Relaxed structures: SiGe3O8

In SiGe3O8, one Si atom in 4 was replaced by B, Al or In. All runs used one cell of 48 atoms, in which the atoms and the lattice relaxed.

B substituting for Si in SiGe3O8 (C2), 1 in 4, spin-polarized, relaxed in PBEsol:
{"group": "C2", "cell": {"a": 13.976, "b": 13.991, "c": 9.885, "beta": 134.76}, "sites": [["B", "2a", 0, 0.4746, 0], ["Ge", "2b", 0, 0.0339, 0.5], ["Ge", "2b", 0, 0.5354, 0.5], ["Ge", "4c", 0.0318, 0.3829, 0.7642], ["Ge", "4c", 0.0408, 0.8702, 0.7534], ["Ge", "4c", 0.208, 0.1193, 0.2443], ["Ge", "4c", 0.2086, 0.6239, 0.2386], ["Ge", "4c", 0.2488, 0.7837, 0.5027], ["O", "4c", 0.0686, 0.4099, 0.9727], ["O", "4c", 0.0692, 0.8872, 0.9543], ["O", "4c", 0.0911, 0.4734, 0.7153], ["O", "4c", 0.0927, 0.9716, 0.7146], ["O", "4c", 0.1009, 0.5291, 0.174], ["O", "4c", 0.1135, 0.0183, 0.1922], ["O", "4c", 0.1219, 0.6068, 0.5417], ["O", "4c", 0.1234, 0.1049, 0.544], ["O", "4c", 0.1255, 0.8508, 0.4649], ["O", "4c", 0.1258, 0.2815, 0.8158], ["O", "4c", 0.1362, 0.3659, 0.452], ["O", "4c", 0.1438, 0.7754, 0.8062], ["O", "4c", 0.1525, 0.216, 0.2875], ["O", "4c", 0.1587, 0.7226, 0.2872], ["O", "4c", 0.1731, 0.142, 0.0399], ["O", "4c", 0.1876, 0.6505, 0.0473], ["Si", "2a", 0, 0.9552, 0], ["Si", "4c", 0.2414, 0.2147, 0.9989]]}

Al substituting for Si in SiGe3O8 (C2), 1 in 4, spin-polarized, relaxed in PBEsol:
{"group": "C2", "cell": {"a": 14.179, "b": 14.214, "c": 10.043, "beta": 134.84}, "sites": [["Al", "2b", 0, 0.9616, 0.5], ["Ge", "2a", 0, 0.0346, 0], ["Ge", "2a", 0, 0.5316, 0], ["Ge", "4c", 0.0298, 0.6262, 0.3129], ["Ge", "4c", 0.0341, 0.1249, 0.3196], ["Ge", "4c", 0.2133, 0.3699, 0.1728], ["Ge", "4c", 0.2201, 0.8767, 0.1853], ["Ge", "4c", 0.2499, 0.2848, 0.4992], ["O", "4c", 0.073, 0.5315, 0.4579], ["O", "4c", 0.0761, 0.1087, 0.1931], ["O", "4c", 0.0772, 0.6049, 0.1948], ["O", "4c", 0.0815, 0.0277, 0.4595], ["O", "4c", 0.1132, 0.4021, 0.6793], ["O", "4c", 0.1172, 0.4668, 0.0255], ["O", "4c", 0.1194, 0.97, 0.0303], ["O", "4c", 0.1195, 0.8899, 0.6936], ["O", "4c", 0.1265, 0.7219, 0.4626], ["O", "4c", 0.1299, 0.2213, 0.4692], ["O", "4c", 0.1338, 0.1464, 0.8127], ["O", "4c", 0.1387, 0.6486, 0.8281], ["O", "4c", 0.1676, 0.2736, 0.0287], ["O", "4c", 0.1701, 0.3528, 0.2975], ["O", "4c", 0.1764, 0.8595, 0.3091], ["O", "4c", 0.1815, 0.7787, 0.0496], ["Si", "2b", 0, 0.4693, 0.5], ["Si", "4c", 0.2459, 0.2146, 0.9913]]}

In substituting for Si in SiGe3O8 (C2), 1 in 4, spin-polarized, relaxed in PBEsol:
{"group": "C2", "cell": {"a": 14.232, "b": 14.166, "c": 10.066, "beta": 134.77}, "sites": [["Ge", "2b", 0, 0.2172, 0.5], ["Ge", "2b", 0, 0.7202, 0.5], ["Ge", "4c", 0.0227, 0.1178, 0.2437], ["Ge", "4c", 0.0456, 0.6269, 0.264], ["Ge", "4c", 0.203, 0.3849, 0.7568], ["Ge", "4c", 0.2257, 0.8717, 0.7573], ["Ge", "4c", 0.2479, 0.9609, 0.4916], ["In", "2a", 0, 0.7973, 0], ["O", "4c", 0.0713, 0.2089, 0.1859], ["O", "4c", 0.0755, 0.1416, 0.4588], ["O", "4c", 0.0797, 0.6435, 0.4676], ["O", "4c", 0.1106, 0.7224, 0.2415], ["O", "4c", 0.112, 0.2829, 0.7073], ["O", "4c", 0.1126, 0.3385, 0.0451], ["O", "4c", 0.1133, 0.0182, 0.2823], ["O", "4c", 0.1148, 0.7859, 0.7067], ["O", "4c", 0.1217, 0.6128, 0.9471], ["O", "4c", 0.1337, 0.8735, 0.0312], ["O", "4c", 0.1352, 0.5268, 0.3028], ["O", "4c", 0.1472, 0.1011, 0.9489], ["O", "4c", 0.1502, 0.4805, 0.8027], ["O", "4c", 0.1691, 0.4005, 0.5529], ["O", "4c", 0.1865, 0.8809, 0.5489], ["O", "4c", 0.1996, 0.9772, 0.8173], ["Si", "2a", 0, 0.2715, 0], ["Si", "4c", 0.2328, 0.5396, 0.9976]]}
